Relaxed structures: Ni8Cu3

One point defect at a time was put into Ni8Cu3: Cu-on-Ni antisite (next to 2 Cu and 10 Ni); Cu vacancy (next to 2 Cu and 10 Ni); N interstitial. The perfect cell has 33 atoms. Its lattice was held, and the atoms relaxed.

Ni8Cu3 (C2/m), spin-polarized, relaxed in r2SCAN:
{"group": "C2/m", "cell": {"a": 7.829, "b": 3.501, "c": 8.933, "beta": 105.3}, "sites": [["Cu", "2a", 0, 0, 0], ["Cu", "4i", 0.0459, 0.5, 0.8178], ["Ni", "4i", 0.0922, 0, 0.6344], ["Ni", "4i", 0.1358, 0.5, 0.456], ["Ni", "4i", 0.1836, 0, 0.2774], ["Ni", "4i", 0.2285, 0.5, 0.0933]]}

A neutral Cu-on-Ni antisite (next to 2 Cu and 10 Ni) in Ni8Cu3 (C2/m), 33-atom cell, spin-polarized, relaxed in r2SCAN:
33
Lattice="3.9143 -5.2512 0.0073 -3.9143 -5.2512 -0.0073 2.3726 0 -8.6117" pbc="T T T"
Ni 0.024 -7.002 -7.808
Ni 3.939 -5.251 -7.801
Ni 0.024 -3.501 -7.808
Cu 1.582 -8.752 -7.046
Cu 1.581 -5.251 -7.038
Cu 1.582 -1.751 -7.046
Ni 3.154 -7.002 -6.227
Ni -0.767 -5.251 -6.221
Ni 3.154 -3.5 -6.227
Ni 0.787 -7.004 -5.468
Ni 4.697 -5.251 -5.469
Ni 0.787 -3.498 -5.468
Ni 2.359 -8.742 -4.688
Ni 2.362 -5.251 -4.684
Ni 2.359 -1.76 -4.688
Ni 0.006 -8.742 -3.936
Ni 0.031 -5.251 -3.94
Ni 0.006 -1.76 -3.936
Ni 1.587 -7.007 -3.146
Cu -2.334 -5.251 -3.14
Ni 1.587 -3.496 -3.146
Ni -0.767 -7.011 -2.386
Ni 3.113 -5.251 -2.385
Ni -0.767 -3.491 -2.386
Cu 0.793 -8.756 -1.566
Cu 0.786 -5.251 -1.57
Cu 0.793 -1.746 -1.566
Ni 2.343 -7 -0.798
Ni -1.556 -5.251 -0.789
Ni 2.343 -3.503 -0.798
Cu -0.002 -7.003 0
Cu -3.913 -5.251 -0.009
Cu -0.002 -3.499 0

A neutral Cu-on-Ni antisite (next to 2 Cu and 10 Ni) in Ni8Cu3 (C2/m), 33-atom cell, spin-polarized, relaxed in PBEsol:
33
Lattice="3.8984 -5.2301 0.0082 -3.8984 -5.2301 -0.0082 2.3611 0 -8.5785" pbc="T T T"
Cu 2.36 -6.975 -8.578
Cu 2.36 -3.485 -8.578
Ni 0.022 -6.973 -7.78
Ni 3.92 -5.23 -7.777
Ni 0.022 -3.487 -7.78
Cu 1.571 -8.717 -7.017
Cu 1.571 -5.23 -7.009
Cu 1.571 -1.743 -7.017
Ni 3.137 -6.973 -6.205
Ni -0.766 -5.23 -6.207
Ni 3.137 -3.487 -6.205
Ni 0.782 -6.975 -5.444
Ni 4.676 -5.23 -5.444
Ni 0.782 -3.485 -5.444
Ni 2.35 -8.713 -4.674
Ni 2.356 -5.23 -4.666
Ni 2.35 -1.747 -4.674
Ni 0.004 -8.709 -3.918
Ni 0.028 -5.23 -3.919
Ni 0.004 -1.752 -3.918
Ni 1.581 -6.98 -3.135
Cu -2.324 -5.23 -3.129
Ni 1.581 -3.48 -3.135
Ni -0.764 -6.982 -2.374
Ni 3.104 -5.23 -2.37
Ni -0.764 -3.479 -2.374
Cu 0.791 -8.718 -1.561
Cu 0.784 -5.23 -1.566
Cu 0.791 -1.742 -1.561
Ni 2.335 -6.973 -0.794
Ni -1.552 -5.23 -0.786
Ni 2.335 -3.487 -0.794
Cu 0.001 0 -0.003

A neutral Cu vacancy (next to 2 Cu and 10 Ni) in Ni8Cu3 (C2/m), 33-atom cell, spin-polarized, relaxed in r2SCAN:
32
Lattice="3.9143 -5.2512 0.0073 -3.9143 -5.2512 -0.0073 2.3726 0 -8.6117" pbc="T T T"
Cu 2.355 -6.977 -8.576
Cu 6.272 -5.251 -8.601
Cu 2.355 -3.526 -8.576
Ni 0.039 -6.973 -7.799
Ni 3.899 -5.251 -7.779
Ni 0.039 -3.529 -7.799
Cu 1.583 -8.753 -7.042
Cu 1.583 -1.75 -7.042
Ni 3.146 -6.987 -6.232
Ni -0.719 -5.251 -6.241
Ni 3.146 -3.515 -6.232
Ni 0.804 -6.973 -5.501
Ni 4.704 -5.251 -5.458
Ni 0.804 -3.529 -5.501
Ni 2.365 -8.753 -4.688
Ni 2.347 -5.251 -4.734
Ni 2.365 -1.749 -4.688
Ni 0.02 -8.748 -3.941
Ni 0.033 -5.251 -3.94
Ni 0.02 -1.754 -3.941
Ni 1.592 -7.003 -3.153
Ni -2.324 -5.251 -3.15
Ni 1.592 -3.5 -3.153
Ni -0.777 -7.003 -2.384
Ni 3.13 -5.251 -2.397
Ni -0.777 -3.5 -2.384
Cu 0.784 -8.752 -1.56
Cu 0.782 -5.251 -1.558
Cu 0.784 -1.75 -1.56
Ni 2.333 -7.003 -0.79
Ni -1.57 -5.251 -0.774
Ni 2.333 -3.5 -0.79

A neutral Cu vacancy (next to 2 Cu and 10 Ni) in Ni8Cu3 (C2/m), 33-atom cell, spin-polarized, relaxed in PBEsol:
32
Lattice="3.8984 -5.2301 0.0082 -3.8984 -5.2301 -0.0082 2.3611 0 -8.5785" pbc="T T T"
Cu 6.246 -5.23 -8.568
Cu 2.346 -6.949 -8.542
Cu 2.346 -3.511 -8.542
Ni 0.038 -6.945 -7.769
Ni 0.038 -3.515 -7.769
Ni 3.887 -5.23 -7.75
Cu 1.572 -8.717 -7.014
Cu 1.572 -1.743 -7.014
Ni 3.127 -6.959 -6.212
Ni -0.719 -5.23 -6.223
Ni 3.127 -3.501 -6.212
Ni 0.796 -6.952 -5.474
Ni 0.796 -3.509 -5.474
Ni 4.684 -5.23 -5.438
Ni 2.358 -8.718 -4.673
Ni 2.338 -5.23 -4.718
Ni 2.358 -1.742 -4.673
Ni 0.017 -8.714 -3.923
Ni 0.023 -5.23 -3.92
Ni 0.017 -1.746 -3.923
Ni 1.583 -6.972 -3.145
Ni -2.312 -5.23 -3.137
Ni 1.583 -3.488 -3.145
Ni -0.773 -6.973 -2.37
Ni 3.119 -5.23 -2.386
Ni -0.773 -3.487 -2.37
Cu 0.783 -8.715 -1.556
Cu 0.783 -5.23 -1.553
Cu 0.783 -1.745 -1.556
Ni 2.325 -6.976 -0.786
Ni -1.564 -5.23 -0.77
Ni 2.325 -3.484 -0.786

A neutral N interstitial in Ni8Cu3 (C2/m), 33-atom cell, spin-polarized, relaxed in r2SCAN:
34
Lattice="3.9143 -5.2512 0.0073 -3.9143 -5.2512 -0.0073 2.3726 0 -8.6117" pbc="T T T"
Cu 2.329 -7.002 -8.566
Cu -1.558 -5.242 -8.531
Cu 2.357 -3.51 -8.524
Ni -0.001 -3.499 -7.753
Ni 0.009 -7.002 -7.75
Ni 3.913 -5.253 -7.745
Cu 1.554 -8.753 -7.006
Cu 1.554 -5.25 -7.006
Cu 1.565 -1.75 -6.967
Ni 3.122 -7.002 -6.2
Ni -0.776 -5.252 -6.186
Ni 3.139 -3.5 -6.178
Ni 0.767 -7.002 -5.447
Ni 4.685 -5.251 -5.421
Ni 0.771 -3.501 -5.428
Ni 2.324 -8.767 -4.694
Ni 2.324 -5.236 -4.694
Ni 2.369 -1.75 -4.633
Ni -0.008 -8.777 -3.902
Ni -0.008 -5.227 -3.902
Ni 0.023 -1.75 -3.926
Ni 1.451 -7.002 -3.151
Ni -2.315 -5.233 -3.132
Ni 1.6 -3.519 -3.125
Ni -0.814 -7.002 -2.352
N 3.026 -7.002 -2.325
Ni 3.129 -5.2 -2.323
Ni -0.785 -3.552 -2.331
Cu 0.747 -8.766 -1.508
Cu 0.747 -5.238 -1.508
Cu 0.865 -1.75 -1.466
Ni 2.301 -7.002 -0.67
Ni -1.592 -5.236 -0.739
Ni 2.323 -3.516 -0.732

A neutral N interstitial in Ni8Cu3 (C2/m), 33-atom cell, spin-polarized, relaxed in PBEsol:
34
Lattice="3.8984 -5.2301 0.0082 -3.8984 -5.2301 -0.0082 2.3611 0 -8.5785" pbc="T T T"
Cu 2.319 -6.973 -8.531
Cu -1.554 -5.22 -8.501
Cu 2.344 -3.497 -8.493
Ni 0.002 -6.973 -7.721
Ni 3.894 -5.231 -7.717
Ni -0.005 -3.486 -7.725
Cu 1.544 -8.718 -6.974
Cu 1.544 -5.229 -6.974
Cu 1.554 -1.743 -6.941
Ni 3.107 -6.973 -6.175
Ni -0.778 -5.233 -6.164
Ni 3.121 -3.483 -6.155
Ni 0.765 -6.973 -5.426
Ni 4.664 -5.23 -5.4
Ni 0.765 -3.486 -5.408
Ni 2.317 -8.733 -4.675
Ni 2.317 -5.214 -4.675
Ni 2.358 -1.743 -4.619
Ni -0.006 -8.738 -3.884
Ni -0.006 -5.209 -3.884
Ni 0.021 -1.743 -3.911
Ni 1.447 -6.973 -3.14
Ni -2.307 -5.215 -3.118
Ni 1.591 -3.501 -3.11
Ni -0.807 -6.973 -2.331
N 3.021 -6.973 -2.321
Ni 3.113 -5.177 -2.315
Ni -0.786 -3.54 -2.324
Cu 0.746 -8.73 -1.504
Cu 0.746 -5.216 -1.504
Cu 0.859 -1.743 -1.464
Ni 2.294 -6.973 -0.671
Ni -1.584 -5.216 -0.735
Ni 2.314 -3.501 -0.727
